Relaxed structures: Si2GeSn

Films of Si2GeSn with (010) faces were cut to different thicknesses. Each has the bulk's composition, and bare surfaces. Indices refer to the conventional cell of the ordered crystal (Cm). The in-plane lattice was held at the bulk's, and all atoms relaxed.

Si2GeSn (Cm), relaxed in PBEsol (VASP):
{"group": "Cm", "cell": {"a": 5.677, "b": 5.129, "c": 5.899, "beta": 117.71}, "sites": [["Ge", "2a", 0.0424, 0.5, 0.946], ["Si", "2a", 0.4415, 0, 0.3275], ["Si", "2a", 0.4911, 0.5, 0.9655], ["Sn", "2a", 0.0249, 0, 0.511]]}

The (010) surface of Si2GeSn (Cm), 5.1 Å film, relaxed in PBEsol (VASP):
8
Lattice="5.8989 -0.0008 0 -2.6397 5.0263 0 0 0 15.5645" pbc="T T F"
Ge 4.994 0.206 6.089
Si -1.017 4.835 6.385
Sn 2.069 2.481 6.865
Si -1.003 2.528 7.128
Si 0.316 0.015 8.436
Sn 0.75 4.994 8.699
Si 0.303 2.322 9.18
Ge 3.675 2.719 9.476

The (010) surface of Si2GeSn (Cm), 7.7 Å film, relaxed in PBEsol (VASP):
12
Lattice="5.8989 -0.0008 0 -2.6397 5.0263 0 0 0 18.1289" pbc="T T F"
Sn 1.688 2.547 6.389
Si -0.833 4.72 6.484
Ge 5.286 0.146 6.568
Si 4.417 2.437 6.584
Si 0.048 0.102 9.064
Sn 3.077 0.12 9.064
Si 1.026 2.322 9.064
Ge 4.3 2.883 9.064
Si 4.417 2.437 11.545
Ge 5.286 0.146 11.561
Si -0.833 4.72 11.645
Sn 1.688 2.547 11.74

The (010) surface of Si2GeSn (Cm), 10.3 Å film, relaxed in PBEsol (VASP):
16
Lattice="5.8989 -0.0008 0 -2.6397 5.0263 0 0 0 20.6934" pbc="T T F"
Sn 1.605 2.514 6.109
Ge 5.193 0.143 6.612
Si 4.329 2.455 6.684
Si -0.858 4.749 6.785
Si 0.904 2.328 8.78
Si 0.09 0.03 8.992
Ge 4.249 2.74 9.129
Sn 3.114 0.116 9.231
Sn 1.794 2.629 11.463
Ge 5.569 0.227 11.564
Si -1.23 2.543 11.702
Si -0.416 4.841 11.914
Si 0.462 2.236 13.909
Si 3.009 4.969 14.01
Ge 3.873 2.656 14.082
Sn 2.924 0.001 14.584
